Crystal record: AlNbN2Se (Cc)

AlNbN2Se was derived from AlNbN2O (Cc; itself made from Si2N2O by substitution) by replacing O by Se.

PBE: plane-wave DFT (VASP), gave the structure
HSE06@PBE: hybrid DFT (GPAW), at the PBE geometry

Computing times, on virtual CPUs of a shared server
Method | k-points | One run
PBE (VASP) | 5×5×5 | not given
HSE06@PBE (GPAW) | 3×3×3 | 3.2 min on 4 CPUs
One run is the wall time to compute the 10-atom cell from scratch, at fixed geometry with those k-points, plus any analysis of its bands, orbitals and charges, which differs between methods.

The HSE06@PBE k-mesh misses a band edge, which was reached by a step of 0.25 eV along the PBE bands.

The crystal is monoclinic (Cc). Its primitive cell in POSCAR format:
AlNbN2Se
1.0
5.8423 -3.0115 0.0916
5.8423 3.0115 0.0916
0.1054 0 5.4016
N Se Al Nb
4 2 2 2
Direct
0.0877 0.3574 0.639
0.907 0.6521 0.1317
0.3574 0.0877 0.139
0.6521 0.907 0.6317
0.7227 0.2738 0.1424
0.2738 0.7227 0.6424
0.9552 0.6729 0.7902
0.6729 0.9552 0.2902
0.0313 0.34 0.2894
0.34 0.0313 0.7894

Nb has 3 N at 1.90 to 1.96 and 1 Se at 2.47 Å; Al has 3 N at 1.88 to 1.92 and 1 Se at 2.41 Å.

Property | Method and value
Band gap (eV) | PBE gives 1.39, HSE06@PBE gives 2.43
Formation energy (eV/atom) | PBE gives −0.893
Volume per atom (Å³) | PBE gives 19.00
Harmonic-mean electron mass (m_e) | PBE gives 1.392
Harmonic-mean hole mass (m_e) | PBE gives 1.05

In PBE the gap is indirect; the valence edge is mainly Se p; the conduction edge is mainly Nb d. Local-orbital optB88-vdW in the program SIESTA disagrees on the formation energy, giving −1.163 eV/atom. The machine-learned potential MACE-MPA-0 has no result, as it relaxes the crystal to another structure.